Ca2YMn3O8 (P4/mmm)

The starting structure is that of Sr2YFe3O8 (P4/mmm), with Fe replaced by Mn, and Sr replaced by Ca.

VASP relaxed the atoms and the lattice in PBE+U, with PBE PAW potentials (O, Ca_pv, Mn_pv, Y_sv), a 520 eV cutoff, Gaussian smearing of 0.05 eV, U = 3.9 eV on Mn d and 6×6×2 k-points along the computed cell's own vectors. r2SCAN was run once at that geometry, with no U, from the same starting spins. The spins are collinear and spin–orbit coupling is left out, so no moment has an orbital part. An atom's moment is the part within a sphere round it, so the atoms' moments needn't add up to the cell's. In a test, such moments on V to Ni lay typically 0.2 to 0.4 μB from measured ordered moments. In a test, a search of spin orders like the one below ended with antiparallel spins for three in four known antiferromagnets, and with parallel ones for seven in eight ferromagnets.

Computing times, on virtual CPUs of a shared server
Method | k-points | Work | Runs | Total CPU time
PBE+U (VASP) | 6×6×2 | 1 cell of 14 atoms, relaxed | 8 | 9.9 h
r2SCAN (VASP) | 6×6×2 | 1 cell of 14 atoms, fixed geometry | 1 | 19 min
A total includes any relaxation, mostly from another method's geometry, and further runs for band edges, spin states, other properties or references, whose cells and meshes can differ.

A machine-learned potential finds that the relaxed structure, once disturbed, distorts and gains about 15 meV per atom or more. In a metal, r2SCAN tends to overstate moments. The PBE+U formation energy is against the pure elements, each relaxed by the same method but with no U on Mn. It includes the fitted corrections of Wang et al. (2021) that the Materials Project uses: −0.687 eV for each O and −1.668 eV for each Mn. In a test on known compounds, such values lay typically 0.05 eV per atom from measured enthalpies, and over 0.18 in one case of ten. It doesn't show whether the crystal is stable against other compounds.

The crystal is tetragonal (P4/mmm). Its 14-atom cell in JSON:
{"lattice_angstrom": [[3.8478, 0.0, 0.0], [0.0, 3.8478, 0.0], [0.0, 0.0, 11.7743]], "species": ["O", "O", "O", "O", "O", "O", "O", "O", "Ca", "Ca", "Mn", "Mn", "Mn", "Y"], "fractional": [[0.0, 0.0, 0.1674], [0.0, 0.0, 0.8326], [0.0, 0.5, 0.38], [0.0, 0.5, 0.62], [0.5, 0.0, 0.38], [0.5, 0.0, 0.62], [0.0, 0.5, 0.0], [0.5, 0.0, 0.0], [0.5, 0.5, 0.1409], [0.5, 0.5, 0.8591], [0.0, 0.0, 0.3383], [0.0, 0.0, 0.6617], [0.0, 0.0, 0.0], [0.5, 0.5, 0.5]]}

Spin moments in μB, in the same order of atoms:
PBE+U: 0.02 0.02 −0.04 −0.04 −0.04 −0.04 −0.02 −0.02 0.01 0.01 4.07 4.07 3.57 0.03
r2SCAN: 0.08 0.08 0.02 0.02 0.02 0.02 0.03 0.03 0.01 0.01 3.90 3.90 3.39 0.03

Net spin moment of the 14-atom cell: PBE+U gives 12.00 μB, r2SCAN gives 12.00 μB
Formation energy: PBE+U gives −2.700 eV/atom
Volume: PBE+U gives 12.45 Å³ per atom

In PBE+U the state given has parallel spins, and no gap or one of under 0.1 eV. Its spins started with sizes of 5 μB on Mn. The crystal was first relaxed from a start with parallel spins, and two other patterns of signs were then tried at that geometry. The first state is the one given. The nearest other had antiparallel spins that cancel, and lay 20 meV per atom of Mn above it. An order that wasn't tried may lie lower. The relaxation kept the symmetry of the atoms and their starting spins. Any distortions of under 0.02 Å were then averaged out.